Relaxed structures: La2Co2Si

One point defect at a time was put into La2Co2Si: Si vacancy; La vacancy; La interstitial. The perfect cell has 35 atoms. Its lattice was held, and the atoms relaxed.

A neutral Si vacancy in La2Co2Si (R-3m), 35-atom cell, relaxed in r2SCAN:
{"group": "R-3", "cell": {"a": 10.407, "c": 26.165}, "sites": [["Co", "6c", 0, 0, 0.3104], ["Co", "18f", 0.0435, 0.2215, 0.9799], ["Co", "18f", 0.0444, 0.2387, 0.3553], ["La", "6c", 0, 0, 0.4217], ["La", "18f", 0.0467, 0.2376, 0.2459], ["La", "18f", 0.0489, 0.2394, 0.0897], ["Si", "18f", 0.0468, 0.2378, 0.666]]}

A neutral Si vacancy in La2Co2Si (R-3m), 35-atom cell, relaxed in PBEsol:
{"group": "R-3", "cell": {"a": 10.332, "c": 25.747}, "sites": [["Co", "6c", 0, 0, 0.3097], ["Co", "18f", 0.0436, 0.221, 0.9785], ["Co", "18f", 0.0447, 0.2386, 0.3557], ["La", "6c", 0, 0, 0.4216], ["La", "18f", 0.0461, 0.2379, 0.2455], ["La", "18f", 0.0485, 0.2381, 0.0899], ["Si", "18f", 0.0477, 0.239, 0.6664]]}

A neutral La vacancy in La2Co2Si (R-3m), 35-atom cell, relaxed in r2SCAN:
{"group": "R3", "cell": {"a": 10.407, "c": 26.165}, "sites": [["Co", "3a", 0, 0, 0.2439], ["Co", "3a", 0, 0, 0.8851], ["Co", "9b", 0.047, 0.2355, 0.9292], ["Co", "9b", 0.048, 0.2386, 0.5482], ["Co", "9b", 0.1431, 0.7149, 0.8855], ["Co", "9b", 0.1439, 0.7135, 0.2601], ["La", "3a", 0, 0, 0.9983], ["La", "9b", 0.043, 0.234, 0.6603], ["La", "9b", 0.0528, 0.2446, 0.8174], ["La", "9b", 0.1391, 0.7191, 0.1494], ["La", "9b", 0.1417, 0.7129, 0.9912], ["Si", "3a", 0, 0, 0.5707], ["Si", "9b", 0.048, 0.243, 0.2382], ["Si", "9b", 0.144, 0.7156, 0.5716]]}

A neutral La vacancy in La2Co2Si (R-3m), 35-atom cell, relaxed in PBEsol:
{"group": "R3", "cell": {"a": 10.332, "c": 25.747}, "sites": [["Co", "3a", 0, 0, 0.5984], ["Co", "3a", 0, 0, 0.9601], ["Co", "9b", 0.0473, 0.2362, 0.6442], ["Co", "9b", 0.0476, 0.2386, 0.2618], ["Co", "9b", 0.1425, 0.7152, 0.5985], ["Co", "9b", 0.1434, 0.7133, 0.9752], ["La", "3a", 0, 0, 0.7125], ["La", "9b", 0.0436, 0.2341, 0.3748], ["La", "9b", 0.0527, 0.2432, 0.5314], ["La", "9b", 0.139, 0.717, 0.8634], ["La", "9b", 0.1435, 0.7128, 0.706], ["Si", "3a", 0, 0, 0.2849], ["Si", "9b", 0.0482, 0.2422, 0.9523], ["Si", "9b", 0.1442, 0.7157, 0.2861]]}

A neutral La interstitial in La2Co2Si (R-3m), 35-atom cell, relaxed in r2SCAN:
{"group": "R3", "cell": {"a": 10.407, "c": 26.165}, "sites": [["Co", "3a", 0, 0, 0.3119], ["Co", "3a", 0, 0, 0.6917], ["Co", "9b", 0.046, 0.237, 0.3534], ["Co", "9b", 0.0488, 0.2327, 0.9724], ["Co", "9b", 0.1435, 0.7143, 0.6854], ["Co", "9b", 0.1461, 0.716, 0.3118], ["La", "3a", 0, 0, 0.4219], ["La", "3a", 0, 0, 0.5781], ["La", "3a", 0, 0, 0.8906], ["La", "9b", 0.0136, 0.2323, 0.2416], ["La", "9b", 0.048, 0.2417, 0.0876], ["La", "9b", 0.0786, 0.7281, 0.5707], ["La", "9b", 0.1394, 0.7127, 0.4218], ["Si", "3a", 0, 0, 0.0063], ["Si", "9b", 0.0489, 0.2419, 0.6665], ["Si", "9b", 0.1423, 0.714, 0.9998]]}

A neutral La interstitial in La2Co2Si (R-3m), 35-atom cell, relaxed in PBEsol:
{"group": "R3", "cell": {"a": 10.332, "c": 25.747}, "sites": [["Co", "3a", 0, 0, 0.3106], ["Co", "3a", 0, 0, 0.6932], ["Co", "9b", 0.0453, 0.2373, 0.3542], ["Co", "9b", 0.0485, 0.2315, 0.9708], ["Co", "9b", 0.1428, 0.7139, 0.6866], ["Co", "9b", 0.1468, 0.7163, 0.3123], ["La", "3a", 0, 0, 0.4218], ["La", "3a", 0, 0, 0.5781], ["La", "3a", 0, 0, 0.8876], ["La", "9b", 0.017, 0.2335, 0.2414], ["La", "9b", 0.0487, 0.2408, 0.0876], ["La", "9b", 0.0814, 0.7274, 0.5706], ["La", "9b", 0.1399, 0.7142, 0.4229], ["Si", "3a", 0, 0, 0.0053], ["Si", "9b", 0.0496, 0.2426, 0.6665], ["Si", "9b", 0.1424, 0.7138, 0.9994]]}
